Relaxed structures: Sc6CoTe2

One point defect at a time was put into Sc6CoTe2: Te-on-Sc antisite (13-fold site); Co interstitial. The perfect cell has 27 atoms. Its lattice was held, and the atoms relaxed.

Sc6CoTe2 (P-62m), relaxed in r2SCAN:
{"group": "P-62m", "cell": {"a": 7.715, "c": 3.768}, "sites": [["Co", "1a", 0, 0, 0], ["Sc", "3f", 0, 0.3871, 0], ["Sc", "3g", 0, 0.7665, 0.5], ["Te", "2d", "1/3", "2/3", 0.5]]}

A neutral Te-on-Sc antisite (13-fold site) in Sc6CoTe2 (P-62m), 27-atom cell, relaxed in r2SCAN:
27
Lattice="7.7148 0 3.7681 -3.8574 6.6812 3.7681 -3.8574 -6.6812 3.7681" pbc="T T T"
Sc 0.956 -1.556 2.098
Sc -1.78 0 2.093
Sc 0.956 1.556 2.098
Sc -1.43 -2.651 3.806
Co 7.173 0 3.756
Sc -1.43 2.651 3.806
Co -0.049 0 3.854
Sc 3.289 0 3.919
Te -3.77 -2.314 5.599
Sc -1.856 0 5.628
Te -3.77 2.314 5.599
Te 0.111 -4.397 5.685
Te 3.938 -2.297 5.68
Sc 1.011 -1.535 5.652
Sc 1.011 1.535 5.652
Te 3.938 2.297 5.68
Te 0.111 4.397 5.685
Sc 3.157 0 7.404
Sc 2.437 -4.202 7.55
Sc -1.44 -2.633 7.485
Te -5.728 0 7.521
Co -0.124 0 7.458
Sc -1.44 2.633 7.485
Sc 2.437 4.202 7.55
Sc 0.925 -1.551 9.196
Sc -1.846 0 9.241
Sc 0.925 1.551 9.196

A neutral Te-on-Sc antisite (13-fold site) in Sc6CoTe2 (P-62m), 27-atom cell, relaxed in PBEsol:
27
Lattice="7.6429 0 3.6984 -3.8214 6.6189 3.6984 -3.8214 -6.6189 3.6984" pbc="T T T"
Sc 0.933 -1.548 1.939
Sc 0.933 1.548 1.939
Sc -1.775 0 1.983
Sc -1.419 -2.618 3.708
Co 0.033 0 3.743
Co 7.255 0 3.661
Sc -1.419 2.618 3.708
Sc 3.1 0 3.803
Te -3.725 -2.292 5.49
Te -3.725 2.292 5.49
Te 0.086 -4.34 5.592
Te 3.878 -2.236 5.567
Sc 0.962 -1.529 5.597
Sc -1.831 0 5.559
Sc 0.962 1.529 5.597
Te 3.878 2.236 5.567
Te 0.086 4.34 5.592
Sc 3.101 0 7.332
Sc 2.398 -4.118 7.404
Sc -1.461 -2.63 7.38
Te -5.423 0 7.359
Co -0.089 0 7.375
Sc -1.461 2.63 7.38
Sc 2.398 4.118 7.404
Sc 0.915 -1.562 9.107
Sc -1.863 0 9.097
Sc 0.915 1.562 9.107

A neutral Co interstitial in Sc6CoTe2 (P-62m), 27-atom cell, relaxed in r2SCAN:
28
Lattice="7.7148 0 3.7681 -3.8574 6.6812 3.7681 -3.8574 -6.6812 3.7681" pbc="T T T"
Sc -1.76 0.076 1.726
Sc 0.937 -1.446 2.008
Sc -1.553 -2.593 3.708
Co -0.573 -0.343 3.776
Sc 3.132 0.227 3.755
Co 0.936 1.26 3.799
Sc -1.257 2.573 3.823
Sc -2.9 -5.055 5.294
Sc 0.927 -1.432 5.502
Te 0.064 -4.37 5.574
Te -3.806 -2.201 5.64
Te 3.882 -2.138 5.604
Te -3.78 2.283 5.657
Te 4.014 2.281 5.723
Te 0.024 4.577 5.708
Sc -1.755 0.051 5.874
Sc 0.979 1.665 6.06
Sc 2.324 -3.906 7.409
Sc -4.616 0.029 7.49
Sc 2.452 4.171 7.539
Co 3.873 6.427 7.487
Sc -1.535 -2.801 7.583
Co 0.117 -0.294 7.578
Sc 3.161 0.011 7.583
Sc -1.509 2.764 7.59
Sc 1.015 -1.557 9.447
Sc -1.737 0.082 9.358
Sc 0.927 1.587 9.385

A neutral Co interstitial in Sc6CoTe2 (P-62m), 27-atom cell, relaxed in PBEsol:
28
Lattice="7.6429 0 3.6984 -3.8214 6.6189 3.6984 -3.8214 -6.6189 3.6984" pbc="T T T"
Sc -1.765 0.072 1.707
Sc 0.94 -1.443 1.944
Sc -1.516 -2.562 3.64
Co -0.493 -0.313 3.701
Sc 3.108 0.186 3.69
Co 0.98 1.351 3.722
Sc -1.256 2.555 3.744
Sc -2.873 -5.011 5.155
Sc 0.927 -1.434 5.434
Te 0.052 -4.338 5.475
Te -3.764 -2.189 5.529
Te 3.848 -2.138 5.51
Te -3.748 2.258 5.548
Te 3.953 2.249 5.617
Te 0.025 4.513 5.602
Sc -1.757 0.042 5.742
Sc 0.966 1.644 5.977
Sc 2.283 -3.871 7.292
Co 3.808 6.4 7.324
Sc -1.524 -2.766 7.44
Sc -4.544 0.015 7.351
Sc 3.138 0.007 7.438
Sc -1.506 2.739 7.439
Sc 2.422 4.125 7.404
Co 0.08 -0.251 7.463
Sc -1.755 0.074 9.191
Sc 0.921 1.569 9.226
Sc 1.015 -1.569 9.273
